Relaxed structures: Ti4AuN3

The amount of Cl in Ti4AuN3 was varied, by putting it in place of one N atom (site 1 of 2) in cells of 64 and 16 atoms. In each cell the atoms and the lattice relaxed.

Ti4AuN3 (P63/mmc), relaxed in LDA (VASP):
{"group": "P6_3/mmc", "cell": {"a": 2.956, "c": 23.111}, "sites": [["Au", "2c", "1/3", "2/3", 0.25], ["N", "2a", 0, 0, 0], ["N", "4f", "1/3", "2/3", 0.6055], ["Ti", "4e", 0, 0, 0.1532], ["Ti", "4f", "1/3", "2/3", 0.0534]]}

Ti4AuN3 (P63/mmc), relaxed in r2SCAN+SOC (our DFT code):
{"group": "P6_3/mmc", "cell": {"a": 2.999, "c": 23.331}, "sites": [["Au", "2c", "1/3", "2/3", 0.25], ["N", "2a", 0, 0, 0], ["N", "4f", "1/3", "2/3", 0.6054], ["Ti", "4e", 0, 0, 0.1535], ["Ti", "4f", "1/3", "2/3", 0.0535]]}

Ti4AuN3 (P63/mmc), relaxed in HSE12s+SOC (our DFT code):
{"group": "P6_3/mmc", "cell": {"a": 2.973, "c": 23.267}, "sites": [["Au", "2c", "1/3", "2/3", 0.25], ["N", "2a", 0, 0, 0], ["N", "4f", "1/3", "2/3", 0.6047], ["Ti", "4e", 0, 0, 0.1523], ["Ti", "4f", "1/3", "2/3", 0.0532]]}

Cl substituting for N (site 1 of 2) in Ti4AuN3 (P63/mmc), 4.17% Cl, relaxed in r2SCAN (our DFT code):
{"group": "P-3m1", "cell": {"a": 6.042, "c": 23.456}, "sites": [["Au", "2d", "1/3", "2/3", 0.7478], ["Au", "6i", 0.1655, 0.331, 0.2519], ["Cl", "1a", 0, 0, 0], ["N", "1b", 0, 0, 0.5], ["N", "2d", "1/3", "2/3", 0.1157], ["N", "2d", "1/3", "2/3", 0.3955], ["N", "3e", 0, 0.5, 0], ["N", "3f", 0, 0.5, 0.5], ["N", "6i", 0.1666, 0.3332, 0.6044], ["N", "6i", 0.1667, 0.3334, 0.8928], ["Ti", "2c", 0, 0, 0.1543], ["Ti", "2c", 0, 0, 0.3484], ["Ti", "2d", "1/3", "2/3", 0.5531], ["Ti", "2d", "1/3", "2/3", 0.9462], ["Ti", "6i", 0.0003, 0.5001, 0.652], ["Ti", "6i", 0.0029, 0.5014, 0.8432], ["Ti", "6i", 0.1665, 0.3331, 0.4471], ["Ti", "6i", 0.185, 0.3701, 0.0597]]}

Cl substituting for N (site 1 of 2) in Ti4AuN3 (P63/mmc), 4.17% Cl, relaxed in PBEsol (our DFT code):
{"group": "P-3m1", "cell": {"a": 5.988, "c": 23.35}, "sites": [["Au", "2d", "1/3", "2/3", 0.7478], ["Au", "6i", 0.1657, 0.3314, 0.2519], ["Cl", "1a", 0, 0, 0], ["N", "1b", 0, 0, 0.5], ["N", "2d", "1/3", "2/3", 0.1147], ["N", "2d", "1/3", "2/3", 0.3955], ["N", "3e", 0, 0.5, 0], ["N", "3f", 0, 0.5, 0.5], ["N", "6i", 0.1666, 0.3332, 0.6045], ["N", "6i", 0.1667, 0.3334, 0.8929], ["Ti", "2c", 0, 0, 0.1541], ["Ti", "2c", 0, 0, 0.3486], ["Ti", "2d", "1/3", "2/3", 0.553], ["Ti", "2d", "1/3", "2/3", 0.9462], ["Ti", "6i", 0.0002, 0.5001, 0.6517], ["Ti", "6i", 0.0034, 0.5017, 0.8437], ["Ti", "6i", 0.1665, 0.3331, 0.4472], ["Ti", "6i", 0.1833, 0.3666, 0.0595]]}

Cl substituting for N (site 1 of 2) in Ti4AuN3 (P63/mmc), 4.17% Cl, relaxed in r2SCAN+SOC (our DFT code):
{"group": "P-3m1", "cell": {"a": 6.04, "c": 23.412}, "sites": [["Au", "2d", "1/3", "2/3", 0.7478], ["Au", "6i", 0.1654, 0.3308, 0.2519], ["Cl", "1a", 0, 0, 0], ["N", "1b", 0, 0, 0.5], ["N", "2d", "1/3", "2/3", 0.1159], ["N", "2d", "1/3", "2/3", 0.3953], ["N", "3e", 0, 0.5, 0], ["N", "3f", 0, 0.5, 0.5], ["N", "6i", 0.1666, 0.3333, 0.6046], ["N", "6i", 0.1667, 0.3333, 0.8926], ["Ti", "2c", 0, 0, 0.1547], ["Ti", "2c", 0, 0, 0.3481], ["Ti", "2d", "1/3", "2/3", 0.5532], ["Ti", "2d", "1/3", "2/3", 0.9461], ["Ti", "6i", 0.0003, 0.5001, 0.6523], ["Ti", "6i", 0.0027, 0.5014, 0.8429], ["Ti", "6i", 0.1666, 0.3332, 0.447], ["Ti", "6i", 0.1851, 0.3702, 0.0598]]}

Cl substituting for N (site 1 of 2) in Ti4AuN3 (P63/mmc), 16.7% Cl, relaxed in r2SCAN (our DFT code):
16
Lattice="3.031 0 0 -1.5155 2.6249 0 0 0 24.5726" pbc="T T T"
Cl 0 0 0
Ti 0 1.75 2.032
N 1.515 0.875 3.136
Ti 0 0 4.25
Au 0 1.75 6.484
Ti 0 0 8.732
N 1.515 0.875 9.843
Ti 0 1.75 11.047
N 0 0 12.286
Ti 1.515 0.875 13.525
N 0 1.75 14.73
Ti 0 0 15.84
Au 1.515 0.875 18.089
Ti 0 0 20.323
N 0 1.75 21.436
Ti 1.515 0.875 22.54

Cl substituting for N (site 1 of 2) in Ti4AuN3 (P63/mmc), 16.7% Cl, relaxed in PBEsol (our DFT code):
16
Lattice="2.9976 0 0 -1.4988 2.596 0 0 0 24.5096" pbc="T T T"
Cl 0 0 0
Ti 0 1.731 2.008
N 1.499 0.865 3.122
Ti 0 0 4.23
Au 0 1.731 6.466
Ti 0 0 8.718
N 1.499 0.865 9.818
Ti 0 1.731 11.021
N 0 0 12.255
Ti 1.499 0.865 13.489
N 0 1.731 14.692
Ti 0 0 15.792
Au 1.499 0.865 18.044
Ti 0 0 20.28
N 0 1.731 21.388
Ti 1.499 0.865 22.501

Cl substituting for N (site 1 of 2) in Ti4AuN3 (P63/mmc), 16.7% Cl, relaxed in LDA (VASP):
16
Lattice="2.977 0 0 -1.4885 2.5782 0 0 0 24.3332" pbc="T T T"
Cl 0 0 0
Ti 0 1.719 1.981
N 1.489 0.859 3.095
Ti 0 0 4.198
Au 0 1.719 6.413
Ti 0 0 8.646
N 1.489 0.859 9.74
Ti 0 1.719 10.939
N 0 0 12.167
Ti 1.489 0.859 13.394
N 0 1.719 14.593
Ti 0 0 15.687
Au 1.489 0.859 17.92
Ti 0 0 20.135
N 0 1.719 21.239
Ti 1.489 0.859 22.352

Cl substituting for N (site 1 of 2) in Ti4AuN3 (P63/mmc), 16.7% Cl, relaxed in r2SCAN+SOC (our DFT code):
16
Lattice="3.0289 0 0 -1.5144 2.6231 0 0 0 24.5492" pbc="T T T"
Cl 0 0 0
Ti 0 1.749 2.032
N 1.514 0.874 3.138
Ti 0 0 4.253
Au 0 1.749 6.479
Ti 0 0 8.718
N 1.514 0.874 9.83
Ti 0 1.749 11.035
N 0 0 12.275
Ti 1.514 0.874 13.514
N 0 1.749 14.719
Ti 0 0 15.831
Au 1.514 0.874 18.07
Ti 0 0 20.296
N 0 1.749 21.411
Ti 1.514 0.874 22.517

Cl substituting for N (site 1 of 2) in Ti4AuN3 (P63/mmc), 16.7% Cl, relaxed in HSE06 (our DFT code):
16
Lattice="3.0048 0 0 -1.5024 2.6023 0 0 0 24.6438" pbc="T T T"
Cl 0 0 0
Ti 0 1.735 2.034
N 1.502 0.867 3.157
Ti 0 0 4.248
Au 0 1.735 6.511
Ti 0 0 8.789
N 1.502 0.867 9.894
Ti 0 1.735 11.082
N 0 0 12.322
Ti 1.502 0.867 13.561
N 0 1.735 14.75
Ti 0 0 15.855
Au 1.502 0.867 18.133
Ti 0 0 20.396
N 0 1.735 21.487
Ti 1.502 0.867 22.61

Cl substituting for N (site 1 of 2) in Ti4AuN3 (P63/mmc), 16.7% Cl, relaxed in HSE12s+SOC (our DFT code):
16
Lattice="2.9947 0 0 -1.4974 2.5935 0 0 0 24.5849" pbc="T T T"
Cl 0 0 0
Ti 0 1.729 2.028
N 1.497 0.865 3.16
Ti 0 0 4.243
Au 0 1.729 6.5
Ti 0 0 8.767
N 1.497 0.865 9.87
Ti 0 1.729 11.058
N 0 0 12.292
Ti 1.497 0.865 13.526
N 0 1.729 14.715
Ti 0 0 15.818
Au 1.497 0.865 18.085
Ti 0 0 20.341
N 0 1.729 21.425
Ti 1.497 0.865 22.557
